Relaxed structures: Fe2Co3Ge

In Fe2Co3Ge, one Fe atom in 12 (site 2 of 3) was replaced by Cr or Ni. All runs used one cell of 36 atoms, in which the atoms and the lattice relaxed.

Fe2Co3Ge (P-3m1), spin-polarized, relaxed in PBEsol:
{"group": "P-3m1", "cell": {"a": 3.974, "c": 9.787}, "sites": [["Co", "2c", 0, 0, 0.2505], ["Co", "2d", "1/3", "2/3", 0.4168], ["Co", "2d", "1/3", "2/3", 0.9165], ["Fe", "1a", 0, 0, 0], ["Fe", "1b", 0, 0, 0.5], ["Fe", "2d", "1/3", "2/3", 0.1609], ["Ge", "2d", "1/3", "2/3", 0.6676]]}

Cr substituting for Fe (site 2 of 3) in Fe2Co3Ge (P-3m1), 1 in 12, spin-polarized, relaxed in PBEsol:
{"group": "P-31m", "cell": {"a": 6.886, "c": 9.808}, "sites": [["Co", "2e", 0, 0, 0.2455], ["Co", "4h", "1/3", "2/3", 0.2499], ["Co", "6k", 0, 0.3325, 0.9165], ["Co", "6k", 0, 0.3398, 0.4147], ["Cr", "1b", 0, 0, 0.5], ["Fe", "1a", 0, 0, 0], ["Fe", "2c", "1/3", "2/3", 0], ["Fe", "2d", "1/3", "2/3", 0.5], ["Fe", "6k", 0, 0.3354, 0.1609], ["Ge", "6k", 0, 0.3274, 0.6655]]}

Cr substituting for Fe (site 2 of 3) in Fe2Co3Ge (P-3m1), 1 in 12, spin-polarized, relaxed in r2SCAN:
{"group": "P-31m", "cell": {"a": 6.972, "c": 9.894}, "sites": [["Co", "2e", 0, 0, 0.2431], ["Co", "4h", "1/3", "2/3", 0.2472], ["Co", "6k", 0, 0.3335, 0.9196], ["Co", "6k", 0, 0.3405, 0.4146], ["Cr", "1b", 0, 0, 0.5], ["Fe", "1a", 0, 0, 0], ["Fe", "2c", "1/3", "2/3", 0], ["Fe", "2d", "1/3", "2/3", 0.5], ["Fe", "6k", 0, 0.3341, 0.1665], ["Ge", "6k", 0, 0.3277, 0.6646]]}

Ni substituting for Fe (site 2 of 3) in Fe2Co3Ge (P-3m1), 1 in 12, spin-polarized, relaxed in PBEsol:
{"group": "P-31m", "cell": {"a": 6.873, "c": 9.765}, "sites": [["Co", "2e", 0, 0, 0.245], ["Co", "4h", "1/3", "2/3", 0.2495], ["Co", "6k", 0, 0.3333, 0.9162], ["Co", "6k", 0, 0.3414, 0.413], ["Fe", "1a", 0, 0, 0], ["Fe", "2c", "1/3", "2/3", 0], ["Fe", "2d", "1/3", "2/3", 0.5], ["Fe", "6k", 0, 0.3344, 0.1618], ["Ge", "6k", 0, 0.3262, 0.6631], ["Ni", "1b", 0, 0, 0.5]]}

Ni substituting for Fe (site 2 of 3) in Fe2Co3Ge (P-3m1), 1 in 12, spin-polarized, relaxed in r2SCAN:
{"group": "P-31m", "cell": {"a": 6.975, "c": 9.865}, "sites": [["Co", "2e", 0, 0, 0.2488], ["Co", "4h", "1/3", "2/3", 0.2478], ["Co", "6k", 0, 0.3322, 0.4172], ["Co", "6k", 0, 0.3337, 0.9196], ["Fe", "1a", 0, 0, 0], ["Fe", "2c", "1/3", "2/3", 0], ["Fe", "2d", "1/3", "2/3", 0.5], ["Fe", "6k", 0, 0.3329, 0.167], ["Ge", "6k", 0, 0.3332, 0.6664], ["Ni", "1b", 0, 0, 0.5]]}
